Relaxed structures: ReTiMo2Te8

One point defect at a time was put into ReTiMo2Te8: Mo vacancy (site 1 of 2); Te vacancy (next to 2 Mo and 1 Re). The perfect cell has 24 atoms. Its lattice was held, and the atoms relaxed.

A neutral Te vacancy (next to 2 Mo and 1 Re) in ReTiMo2Te8 (Pmm2), 24-atom cell, relaxed in rVV10:
23
Lattice="-3.6582 0 -6.3275 3.6582 0 -6.3275 0 -13.8908 0" pbc="T T T"
Te 0.004 -12.016 -10.558
Te -0.002 -1.845 -10.559
Mo 0.057 -6.969 -10.515
Mo -0.017 -13.88 -8.489
Te -0.013 -8.73 -8.375
Te 0.013 -5.171 -8.448
Re -1.829 -6.869 -7.45
Te -1.829 -12.093 -7.407
Te 1.829 -12.109 -7.413
Re 1.829 -6.977 -7.383
Te -1.829 -1.772 -7.402
Te 1.829 -1.745 -7.406
Te 1.829 -8.726 -5.254
Te -1.829 -5.207 -5.317
Ti -1.829 -13.879 -5.196
Ti 1.829 -13.872 -5.18
Te 1.829 -5.226 -5.245
Te -0.004 -12.016 -4.231
Mo -0.057 -6.969 -4.188
Te 0.002 -1.845 -4.232
Mo 0.017 -13.88 -2.162
Te -0.013 -5.171 -2.121
Te 0.013 -8.73 -2.047
